Computed properties of W4NbCN4 (P3m1)

W4NbCN4 was derived from W4MoCN4 (P3m1; itself made from WN by substitution) by replacing Mo by Nb.

Method
The geometry is from r2SCAN (VASP, 520 eV cutoff) under symmetry constraints. Values from PBE (VASP) and the machine-learned potential PET-MAD-S 1.6 follow a separate relaxation.

Computing times, on virtual CPUs of a shared server
Method | k-points | One run
r2SCAN (VASP) | 13×13×2 | not given
r2SCAN (GPAW) | 13×13×2 | 3.9 min on 8 CPUs
PBE (VASP) | 13×13×2 | not given
SCAN (VASP) | 13×13×2 | not given
PET-MAD-S 1.6 | n/a | under 1 s on 1 CPU
One run is the wall time to compute the 10-atom cell from scratch, at fixed geometry with those k-points, plus any analysis of its bands, orbitals and charges, which differs between methods.

The density of states is a broadened average over interpolated bands, and can be 20% or more from the value at the Fermi level itself. The formation energy's elemental references include diamond-cubic C.

Structure
The crystal is trigonal (P3m1). Its primitive cell in extended XYZ format, in Å:
10
Lattice="1.4478 0 2.5077 1.4478 0 -2.5077 0 14.374 0" pbc="T T T"
C 0 0.084 0
N 0 2.887 0
N 0 5.72 0
N 0 8.641 0
N 0 11.421 0
Nb 1.448 12.95 -0.836
W 1.448 1.441 -0.836
W 1.448 4.313 -0.836
W 1.448 7.18 -0.836
W 1.448 10.046 -0.836

Properties
Property | Method and value
Formation energy (eV/atom) | r2SCAN gives −0.377, PBE gives −0.287, PET-MAD-S 1.6 gives −0.368
Volume per atom (Å³) | r2SCAN gives 10.44, PBE gives 10.54, PET-MAD-S 1.6 gives 10.40
Bulk modulus (GPa) | PET-MAD-S 1.6 gives 306
Density of states at E_F (states/eV per atom) | r2SCAN gives 0.36, PBE gives 0.38

It has no band gap in r2SCAN, and the states at the Fermi level are mainly W d.

Stability
At 0 K, PET-MAD-S 1.6 finds no imaginary vibration in a supercell of 40 atoms.